Tetragonal Sc6InN7 from first principles

The starting structure is that of ScN (Fm-3m), with 1/7 of the Sc replaced by In in one ordered arrangement.

The geometry is from r2SCAN (our DFT code, 500 eV cutoff) under symmetry constraints. Values from PBEsol (our DFT code) and the machine-learned potential SevenNet-l3i5 follow a separate relaxation.

Computing times, on virtual CPUs of a shared AMD EPYC server
Method | k-points | One run
r2SCAN (our DFT code) | 8×8×8 | 72 s on 1 CPU
r2SCAN (VASP) | 8×8×8 | not given
PBEsol (our DFT code) | 8×8×8 | 48 s on 1 CPU
r2SCAN+D3(BJ) (our DFT code) | 8×8×8 | 91 s on 1 CPU
SCAN+rVV10 (VASP) | 8×8×8 | not given
CAM-B3LYP (our DFT code) | 4×4×4 | 57 s on 2 CPUs
HSE06 (our DFT code) | 4×4×4 | 39 s on 2 CPUs
CAM-B3LYP (VASP) | 4×4×4 | not given
SevenNet-l3i5 | n/a | under 1 s on 1 CPU
One run is the wall time to compute the 14-atom cell from scratch, at fixed geometry with those k-points, plus any analysis of its bands, orbitals and charges, which differs between methods. Semilocal runs correct the energies, forces and stresses of CAM-B3LYP (our DFT code) and HSE06 (our DFT code) for a coarse k-mesh, and a single run's time leaves them out.

data_Sc6InN7
_symmetry_space_group_name_H-M 'I4/mmm'
_symmetry_Int_Tables_number 139
_cell_length_a 3.195
_cell_length_b 3.195
_cell_length_c 31.743
_cell_angle_alpha 90
_cell_angle_beta 90
_cell_angle_gamma 90
loop_
_atom_site_label
_atom_site_fract_x
_atom_site_fract_y
_atom_site_fract_z
N1 0 0 0.2853
N2 0 0 0.1438
N3 0 0 0.4257
N4 0 0 0
Sc1 0 0 0.2146
Sc2 0 0 0.356
Sc3 0 0 0.073
In1 0 0 0.5

Sc has 6 N at 2.21 to 2.32 Å; In has 6 N at 2.26 to 2.36 Å.

Property | Method and value
Formation energy (eV/atom) | r2SCAN gives −1.857, PBEsol gives −1.731, SevenNet-l3i5 gives −1.624
Bulk modulus (GPa) | PBEsol gives 207, SevenNet-l3i5 gives 193
Shear modulus (GPa) | PBEsol gives 150, SevenNet-l3i5 gives 123

At 0 K, PBEsol finds no imaginary vibration at the zone centre.